Relaxed structures: Pt10In2AsP

The amount of Ga in Pt10In2AsP was varied, by putting it in place of one Pt atom (site 5 of 5) in cells of 28 and 14 atoms. In each cell the atoms and the lattice relaxed.

Pt10In2AsP (Pmmm), relaxed in TPSS (VASP):
{"group": "Pmmm", "cell": {"a": 4.007, "b": 7.05, "c": 8.013}, "sites": [["As", "1g", 0, 0.5, 0.5], ["In", "2s", 0.5, 0, 0.2478], ["P", "1e", 0, 0.5, 0], ["Pt", "1a", 0, 0, 0], ["Pt", "1c", 0, 0, 0.5], ["Pt", "2o", 0.5, 0.2981, 0], ["Pt", "2p", 0.5, 0.2854, 0.5], ["Pt", "4u", 0, 0.2926, 0.2443]]}

Ga substituting for Pt (site 5 of 5) in Pt10In2AsP (Pmmm), 5% Ga, relaxed in LDA (VASP):
{"group": "Fmmm", "cell": {"a": 7.883, "b": 14.016, "c": 15.935}, "sites": [["As", "8h", 0, 0.2491, 0.5], ["Ga", "4b", 0, 0, 0.5], ["In", "16n", 0.2408, 0, 0.1303], ["P", "8c", 0, 0.25, 0.25], ["Pt", "4a", 0, 0, 0], ["Pt", "8i", 0, 0, 0.2522], ["Pt", "16k", 0.25, 0.1503, 0.25], ["Pt", "16m", 0, 0.1433, 0.3724], ["Pt", "16m", 0, 0.1486, 0.1256], ["Pt", "16o", 0.2436, 0.1351, 0.5]]}

Ga substituting for Pt (site 5 of 5) in Pt10In2AsP (Pmmm), 5% Ga, relaxed in TPSS (VASP):
{"group": "Fmmm", "cell": {"a": 7.977, "b": 14.145, "c": 16.131}, "sites": [["As", "8h", 0, 0.2492, 0], ["Ga", "4a", 0, 0, 0], ["In", "16n", 0.2409, 0, 0.3699], ["P", "8c", 0, 0.25, 0.25], ["Pt", "4b", 0, 0, 0.5], ["Pt", "8i", 0, 0, 0.248], ["Pt", "16k", 0.25, 0.1506, 0.25], ["Pt", "16m", 0, 0.1433, 0.1275], ["Pt", "16m", 0, 0.1491, 0.374], ["Pt", "16o", 0.2442, 0.1363, 0]]}

Ga substituting for Pt (site 5 of 5) in Pt10In2AsP (Pmmm), 10% Ga, relaxed in LDA (VASP):
14
Lattice="3.8735 0 0 0 7.0892 0 0 0 8.0679" pbc="T T T"
Pt 0 0 0
Pt 1.937 2.152 0
P 0 3.545 0
Pt 1.937 4.937 0
In 1.937 0 1.849
Pt 0 2.079 2.006
Pt 0 5.01 2.006
Ga 0 0 4.034
Pt 1.937 1.684 4.034
As 0 3.545 4.034
Pt 1.937 5.405 4.034
Pt 0 2.079 6.062
Pt 0 5.01 6.062
In 1.937 0 6.219

Ga substituting for Pt (site 5 of 5) in Pt10In2AsP (Pmmm), 10% Ga, relaxed in TPSS (VASP):
14
Lattice="3.9133 0 0 0 7.1523 0 0 0 8.1896" pbc="T T T"
Pt 0 0 0
Pt 1.957 2.173 0
P 0 3.576 0
Pt 1.957 4.98 0
In 1.957 0 1.88
Pt 0 2.101 2.032
Pt 0 5.051 2.032
Ga 0 0 4.095
Pt 1.957 1.711 4.095
As 0 3.576 4.095
Pt 1.957 5.442 4.095
Pt 0 2.101 6.157
Pt 0 5.051 6.157
In 1.957 0 6.31
